Orthorhombic Ge3SeTe2 from first principles

The starting structure is a calculated one from the Alexandria database (agm005641136).

We optimised the atoms and lattice with plane-wave r2SCAN in VASP, keeping the symmetry. We then ran the hybrid HSE06 (VASP) on the result. For comparison we relaxed it with PBEsol (GPAW) and the machine-learned potential PET-OMat-S.

Computing times, on virtual CPUs of a shared AMD EPYC server
Method | k-points | One run
r2SCAN (VASP) | 6×2×5 | not given
r2SCAN (GPAW) | 6×2×5 | 2.9 min on 4 CPUs
PBEsol (GPAW) | 6×2×5 | 2.9 min on 2 CPUs
TPSS (VASP) | 6×2×5 | not given
revPBE0 (VASP) | 4×1×3 | not given
HSE06 (VASP) | 4×1×3 | not given
PET-OMat-S | n/a | under 1 s on 1 CPU
One run is the wall time to compute the 12-atom cell from scratch, at fixed geometry with those k-points, plus any analysis of its bands, orbitals and charges, which differs between methods.

A machine-learned potential finds that this structure, once disturbed, distorts and gains at least 16 meV per atom. Spin-orbit coupling is left out of the properties listed below, though the crystal holds Te.

The crystal is orthorhombic (Pmmn). Its primitive cell in POSCAR format:
Ge3SeTe2
1.0
4.1567 0 0
0 0 -12.4375
0 5.9934 0
Ge Se Te
6 2 4
Direct
0.5 0.5 0.1978
0 0 0.8022
0.5 0.8394 0.2283
0 0.6606 0.7717
0.5 0.1606 0.2283
0 0.3394 0.7717
0.5 0.5 0.7757
0 0 0.2243
0.5 0.8291 0.7491
0 0.6709 0.2509
0.5 0.1709 0.7491
0 0.3291 0.2509

Band gap (eV): r2SCAN gives 0.38, HSE06 gives 0.62
Formation energy (eV/atom): r2SCAN gives −0.040, PBEsol gives −0.134, PET-OMat-S gives −0.117
Volume per atom (Å³): r2SCAN gives 25.82, PBEsol gives 24.42, PET-OMat-S gives 26.42
Harmonic-mean hole mass (m_e): r2SCAN gives 0.12

In r2SCAN the gap is indirect; the valence edge is mainly Te p and Ge s; the conduction edge is mainly Ge p. revPBE0 typically makes a semiconductor's gap 0.6 eV too wide. The hybrid revPBE0 in the program VASP disagrees on the band gap, giving 1.20 eV.

At 0 K, PET-OMat-S finds it unstable, with imaginary vibration at the zone centre (down to 87i cm⁻¹).